Computed properties of Mg6P3BrCl2 (R32)

This crystal was modelled from Mg2PCl (P3m1; itself made from CdS by substitution) by replacing 33.3% of the Cl by Br in an ordered pattern.

VASP relaxed the cell in PBEsol, with PBE PAW potentials (Mg, P, Cl, Br), a 370 eV cutoff, Gaussian smearing of 0.02 eV. That geometry also served for the hybrid PBE0@PBE (GPAW). A copy was also relaxed with the machine-learned potential PET-OMAD-S+D3(BJ).

Computing times, on virtual CPUs of a shared server
Method | k-points | One run
PBEsol (VASP) | 4×4×4 | not given
GLLB-SC (GPAW) | 4×4×4 | 5.5 min on 2 CPUs
PBE0@PBE (GPAW) | 3×3×3 | 4.2 min on 4 CPUs
PET-OMAD-S+D3(BJ) | n/a | under 1 s on 1 CPU
One run is the wall time to compute the 12-atom cell from scratch, at fixed geometry with those k-points, plus any analysis of its bands, orbitals and charges, which differs between methods.

The formation energy's elemental references include the Br2 molecule and orthorhombic P.

data_Mg6P3BrCl2
_symmetry_space_group_name_H-M 'R32'
_symmetry_Int_Tables_number 155
_cell_length_a 7.817
_cell_length_b 7.817
_cell_length_c 15.658
_cell_angle_alpha 90
_cell_angle_beta 90
_cell_angle_gamma 120
loop_
_atom_site_label
_atom_site_fract_x
_atom_site_fract_y
_atom_site_fract_z
Mg1 0 0.3417 0.5
Mg2 0 0 0.3307
Mg3 0 0 0
P1 0 0.332 0
Br1 0 0 0.5
Cl1 0 0 0.1666

Property | Method and value
Band gap (eV) | PBEsol gives 1.01, PBE0@PBE gives 2.56
Formation energy (eV/atom) | PBEsol gives −0.886, PET-OMAD-S+D3(BJ) gives −0.904
Volume per atom (Å³) | PBEsol gives 23.01, PET-OMAD-S+D3(BJ) gives 22.13
Bulk modulus (GPa) | PBEsol gives 49, PET-OMAD-S+D3(BJ) gives 55
Harmonic-mean electron mass (m_e) | PBEsol gives 0.264
Harmonic-mean hole mass (m_e) | PBEsol gives 0.61

In PBEsol the gap is direct in this ordered cell; the valence edge is mainly P p; the conduction edge is mainly Mg s. GLLB-SC in the program GPAW disagrees on the band gap, giving 3.24 eV.

At 0 K, PBEsol finds no imaginary vibration at the zone centre.